Relaxed structures: MgCu2SiS4

Biaxial strain was applied to MgCu2SiS4 in the (001) plane. Positive strain is tensile. The atoms and the rest of the lattice relaxed, so that the only stress is the imposed one.

MgCu2SiS4 (Pmn21), +0.5% biaxial strain in the (001) plane, relaxed in r2SCAN (our DFT code):
{"group": "Pmn2_1", "cell": {"a": 7.581, "b": 6.438, "c": 6.148}, "sites": [["Cu", "4b", 0.2474, 0.8229, 0.0002], ["Mg", "2a", 0, 0.6567, 0.5113], ["S", "2a", 0, 0.3049, 0.659], ["S", "2a", 0, 0.6402, 0.1101], ["S", "4b", 0.2279, 0.1619, 0.1294], ["Si", "2a", 0, 0.3216, 0.0074]]}

MgCu2SiS4 (Pmn21), +0.5% biaxial strain in the (001) plane, relaxed in LDA (CP2K):
{"group": "Pmn2_1", "cell": {"a": 7.499, "b": 6.331, "c": 6.082}, "sites": [["Cu", "4b", 0.2476, 0.822, 0.0002], ["Mg", "2a", 0, 0.6575, 0.5111], ["S", "2a", 0, 0.2985, 0.6571], ["S", "2a", 0, 0.6442, 0.1051], ["S", "4b", 0.227, 0.157, 0.1331], ["Si", "2a", 0, 0.3205, 0.0072]]}

MgCu2SiS4 (Pmn21), +1% biaxial strain in the (001) plane, relaxed in r2SCAN (our DFT code):
{"group": "Pmn2_1", "cell": {"a": 7.618, "b": 6.47, "c": 6.128}, "sites": [["Cu", "4b", 0.247, 0.8227, 0.0011], ["Mg", "2a", 0, 0.6574, 0.5128], ["S", "2a", 0, 0.3051, 0.6577], ["S", "2a", 0, 0.6394, 0.1098], ["S", "4b", 0.2273, 0.1619, 0.1286], ["Si", "2a", 0, 0.3214, 0.0073]]}

MgCu2SiS4 (Pmn21), +1% biaxial strain in the (001) plane, relaxed in LDA (CP2K):
{"group": "Pmn2_1", "cell": {"a": 7.536, "b": 6.362, "c": 6.062}, "sites": [["Cu", "4b", 0.247, 0.8223, 0.0011], ["Mg", "2a", 0, 0.6557, 0.5122], ["S", "2a", 0, 0.2972, 0.656], ["S", "2a", 0, 0.6435, 0.1044], ["S", "4b", 0.2269, 0.1575, 0.1324], ["Si", "2a", 0, 0.3201, 0.0075]]}

MgCu2SiS4 (Pmn21), +1.5% biaxial strain in the (001) plane, relaxed in r2SCAN (our DFT code):
{"group": "Pmn2_1", "cell": {"a": 7.656, "b": 6.502, "c": 6.107}, "sites": [["Cu", "4b", 0.2467, 0.8224, 0.002], ["Mg", "2a", 0, 0.658, 0.5143], ["S", "2a", 0, 0.3054, 0.6564], ["S", "2a", 0, 0.6385, 0.1094], ["S", "4b", 0.2268, 0.1619, 0.1279], ["Si", "2a", 0, 0.3212, 0.0073]]}

MgCu2SiS4 (Pmn21), +1.5% biaxial strain in the (001) plane, relaxed in PBEsol (our DFT code):
{"group": "Pmn2_1", "cell": {"a": 7.633, "b": 6.441, "c": 6.063}, "sites": [["Cu", "4b", 0.2466, 0.8211, 0.0023], ["Mg", "2a", 0, 0.6586, 0.515], ["S", "2a", 0, 0.3013, 0.6532], ["S", "2a", 0, 0.6423, 0.107], ["S", "4b", 0.2272, 0.1584, 0.1299], ["Si", "2a", 0, 0.3203, 0.0075]]}

MgCu2SiS4 (Pmn21), +1.5% biaxial strain in the (001) plane, relaxed in LDA (CP2K):
{"group": "Pmn2_1", "cell": {"a": 7.573, "b": 6.394, "c": 6.043}, "sites": [["Cu", "4b", 0.2468, 0.8224, 0.0024], ["Mg", "2a", 0, 0.6558, 0.5125], ["S", "2a", 0, 0.2973, 0.6549], ["S", "2a", 0, 0.6428, 0.1035], ["S", "4b", 0.2265, 0.1576, 0.1319], ["Si", "2a", 0, 0.3198, 0.0077]]}

MgCu2SiS4 (Pmn21), +1.5% biaxial strain in the (001) plane, other dimensions held, relaxed in r2SCAN (our DFT code):
{"group": "Pmn2_1", "cell": {"a": 7.656, "b": 6.502, "c": 6.17}, "sites": [["Cu", "4b", 0.2475, 0.8232, 0.0011], ["Mg", "2a", 0, 0.6566, 0.512], ["S", "2a", 0, 0.3052, 0.6589], ["S", "2a", 0, 0.639, 0.1093], ["S", "4b", 0.227, 0.1627, 0.1287], ["Si", "2a", 0, 0.3216, 0.0074]]}

MgCu2SiS4 (Pmn21), +1.5% biaxial strain in the (001) plane, other dimensions held, relaxed in PBEsol (our DFT code):
{"group": "Pmn2_1", "cell": {"a": 7.633, "b": 6.441, "c": 6.131}, "sites": [["Cu", "4b", 0.2475, 0.8222, 0.0015], ["Mg", "2a", 0, 0.6572, 0.5121], ["S", "2a", 0, 0.3011, 0.6559], ["S", "2a", 0, 0.643, 0.1066], ["S", "4b", 0.2274, 0.1595, 0.131], ["Si", "2a", 0, 0.3208, 0.0075]]}

MgCu2SiS4 (Pmn21), +1.5% biaxial strain in the (001) plane, other dimensions held, relaxed in LDA (CP2K):
{"group": "Pmn2_1", "cell": {"a": 7.573, "b": 6.394, "c": 6.109}, "sites": [["Cu", "4b", 0.2474, 0.8226, 0.0009], ["Mg", "2a", 0, 0.6559, 0.5121], ["S", "2a", 0, 0.2974, 0.657], ["S", "2a", 0, 0.6432, 0.1039], ["S", "4b", 0.2263, 0.1578, 0.1326], ["Si", "2a", 0, 0.3203, 0.0073]]}
